Relaxed structures: Ru2Al3

Films of Ru2Al3 with (001) faces were cut to different thicknesses. Each has the bulk's composition, and bare surfaces. The in-plane lattice was held at the bulk's, and all atoms relaxed.

The (001) surface of Ru2Al3 (I4/mmm), 7.1 Å film, relaxed in PBEsol (Quantum ESPRESSO):
5
Lattice="3.0716 0 0 0 3.0716 0 0 0 18.5303" pbc="T T F"
Al 1.536 1.536 6.552
Ru 0 0 7.734
Al 1.536 1.536 9.265
Ru 0 0 10.796
Al 1.536 1.536 11.978

The (001) surface of Ru2Al3 (I4/mmm), 7.1 Å film, relaxed in LDA (our DFT code):
5
Lattice="3.0501 0 0 0 3.0501 0 0 0 18.5303" pbc="T T F"
Al 1.525 1.525 6.575
Ru 0 0 7.745
Al 1.525 1.525 9.265
Ru 0 0 10.785
Al 1.525 1.525 11.955

The (001) surface of Ru2Al3 (I4/mmm), 7.1 Å film, relaxed in r2SCAN (VASP):
5
Lattice="3.0771 0 0 0 3.0771 0 0 0 18.5303" pbc="T T F"
Al 1.539 1.539 6.552
Ru 0 0 7.724
Al 1.539 1.539 9.265
Ru 0 0 10.806
Al 1.539 1.539 11.978

The (001) surface of Ru2Al3 (I4/mmm), 14.3 Å film, relaxed in PBEsol (Quantum ESPRESSO):
10
Lattice="3.0716 0 0 0 3.0716 0 0 0 25.6652" pbc="T T F"
Al 1.536 1.536 6.584
Ru 0 0 7.753
Al 1.536 1.536 9.302
Ru 0 0 10.787
Al 1.536 1.536 12.049
Al 0 0 13.616
Ru 1.536 1.536 14.878
Al 0 0 16.363
Ru 1.536 1.536 17.912
Al 0 0 19.082

The (001) surface of Ru2Al3 (I4/mmm), 14.3 Å film, relaxed in LDA (our DFT code):
10
Lattice="3.0501 0 0 0 3.0501 0 0 0 25.6652" pbc="T T F"
Al 1.525 1.525 6.634
Ru 0 0 7.792
Al 1.525 1.525 9.33
Ru 0 0 10.804
Al 1.525 1.525 12.053
Al 0 0 13.612
Ru 1.525 1.525 14.861
Al 0 0 16.335
Ru 1.525 1.525 17.873
Al 0 0 19.031

The (001) surface of Ru2Al3 (I4/mmm), 14.3 Å film, relaxed in r2SCAN (VASP):
10
Lattice="3.0771 0 0 0 3.0771 0 0 0 25.6652" pbc="T T F"
Al 1.539 1.539 6.575
Ru 0 0 7.734
Al 1.539 1.539 9.295
Ru 0 0 10.785
Al 1.539 1.539 12.051
Al 0 0 13.614
Ru 1.539 1.539 14.88
Al 0 0 16.37
Ru 1.539 1.539 17.931
Al 0 0 19.091

The (001) surface of Ru2Al3 (I4/mmm), 21.4 Å film, relaxed in PBEsol (Quantum ESPRESSO):
15
Lattice="3.0716 0 0 0 3.0716 0 0 0 32.8001" pbc="T T F"
Al 1.536 1.536 6.59
Ru 0 0 7.759
Al 1.536 1.536 9.307
Ru 0 0 10.792
Al 1.536 1.536 12.051
Al 0 0 13.638
Ru 1.536 1.536 14.892
Al 0 0 16.4
Ru 1.536 1.536 17.908
Al 0 0 19.162
Al 1.536 1.536 20.749
Ru 0 0 22.008
Al 1.536 1.536 23.493
Ru 0 0 25.041
Al 1.536 1.536 26.211

The (001) surface of Ru2Al3 (I4/mmm), 21.4 Å film, relaxed in LDA (our DFT code):
15
Lattice="3.0501 0 0 0 3.0501 0 0 0 32.8001" pbc="T T F"
Al 1.525 1.525 6.669
Ru 0 0 7.827
Al 1.525 1.525 9.363
Ru 0 0 10.837
Al 1.525 1.525 12.084
Al 0 0 13.661
Ru 1.525 1.525 14.903
Al 0 0 16.4
Ru 1.525 1.525 17.897
Al 0 0 19.139
Al 1.525 1.525 20.716
Ru 0 0 21.963
Al 1.525 1.525 23.437
Ru 0 0 24.973
Al 1.525 1.525 26.131

The (001) surface of Ru2Al3 (I4/mmm), 21.4 Å film, relaxed in r2SCAN (VASP):
15
Lattice="3.0771 0 0 0 3.0771 0 0 0 32.8001" pbc="T T F"
Al 1.539 1.539 6.573
Ru 0 0 7.731
Al 1.539 1.539 9.292
Ru 0 0 10.782
Al 1.539 1.539 12.045
Al 0 0 13.627
Ru 1.539 1.539 14.885
Al 0 0 16.4
Ru 1.539 1.539 17.915
Al 0 0 19.173
Al 1.539 1.539 20.755
Ru 0 0 22.018
Al 1.539 1.539 23.508
Ru 0 0 25.069
Al 1.539 1.539 26.227
